Computed properties of Pt2AgZn (Pmmm)

The starting structure is that of PtZn (P4/mmm), with half of the Zn replaced by Ag in one ordered arrangement.

How was it computed?
The DFT code relaxed the cell in PBEsol, with the DFT code's soft PAW datasets, plane waves to 420 eV, Gaussian smearing of 0.1 eV. A copy was also relaxed with the machine-learned potential PET-MAD-S 1.6 and r2SCAN.

Computing times, on virtual CPUs of a shared Intel Xeon (Granite Rapids) server
Method | k-points | One run
PBEsol | 12×10×6 | 84 s on 1 CPU
r2SCAN | 12×10×6 | 77 s on 1 CPU
PET-MAD-S 1.6 | n/a | under 1 s on 1 CPU
One run is the wall time to compute the 4-atom cell from scratch, at fixed geometry with those k-points, plus any analysis of its bands, orbitals and charges, which differs between methods.

The density of states is a broadened average over interpolated bands, and can be 20% or more from the value at the Fermi level itself. The Fermi velocity is from interpolated bands, which at times puts it 10 to 20% too low.

Where are the atoms?
The crystal is orthorhombic (Pmmm). Its primitive cell in JSON:
{"lattice_angstrom": [[0.0, 0.0, 2.8234], [-3.6685, 0.0, 0.0], [0.0, -5.7576, 0.0]], "species": ["Zn", "Ag", "Pt", "Pt"], "fractional": [[0.5, 0.5, 0.5], [0.5, 0.5, 0.0], [0.0, 0.0, 0.7359], [0.0, 0.0, 0.2641]]}

What does the calculation predict?
Property | PBEsol | PET-MAD-S 1.6 | r2SCAN
Formation energy (eV/atom) | −0.239 | −0.303 | −0.285
Volume per atom (Å³) | 14.91 | 15.35 | 15.22
Bulk modulus (GPa) | 195 | 157 | n/a
Density of states at E_F (states/eV per atom) | 0.35 | n/a | 0.32
Shear modulus (GPa) | 49 | 41 | n/a
Debye temperature from elasticity (K) | 242 | 222 | n/a
Highest phonon at Γ (cm⁻¹) | 202 | 189 | 194
Mean Fermi velocity (10⁵ m/s) | 8.0 | n/a | 8.6

It has no band gap in PBEsol, and the states at the Fermi level are mainly Pt d.

What is known of its stability?
At 0 K, PBEsol finds no imaginary vibration at the zone centre.